KScCo2O6 (P4/mmm)

KScCo2O6 was built from KLaCo2O6 (P4/m; itself made from SrCoO3 by substitution) by replacing La by Y, then replacing Y by Sc.

How was it computed?
The geometry is from PBEsol (VASP, 520 eV cutoff) under symmetry constraints. Values from the machine-learned potential MACE-MPA-0 follow a separate relaxation.

Computing times, on virtual CPUs of a shared server
Method | k-points | One run
PBEsol (VASP) | 6×6×9 | 94 s on 8 CPUs
MACE-MPA-0 | n/a | under 1 s on 1 CPU
One run is the wall time to compute the 10-atom cell from scratch, at fixed geometry with those k-points, plus any analysis of its bands, orbitals and charges, which differs between methods.

A machine-learned potential finds that this structure, once disturbed, distorts and gains at least 85 meV per atom. The density of states is a broadened average over interpolated bands, and can be 20% or more from the value at the Fermi level itself. PBEsol often misses the gap of magnetic compounds like this one. The spins were started parallel, and another order may lie lower.

Where are the atoms?
The crystal is tetragonal, P4/mmm (No. 123), with a = 5.392 Å, c = 3.468 Å. Its sites are O 4j (0.212, 0.212, 0), 2e (0, 1/2, 1/2); K 1d (1/2, 1/2, 1/2); Co 2f (0, 1/2, 0); Sc 1b (0, 0, 1/2).

What is known of its stability?
At 0 K, MACE-MPA-0 finds it unstable, with imaginary vibration at the zone centre (down to 223i cm⁻¹).

What does the calculation predict?
Property | PBEsol | MACE-MPA-0
Formation energy (eV/atom) | −1.538 | n/a
Spin moment per atom (μB) | 0.27 | n/a
Volume per atom (Å³) | 10.08 | 10.66
Density of states at E_F (states/eV per atom) | 0.47 | n/a

It has no band gap in PBEsol, and the states at the Fermi level are mainly Co d and O p.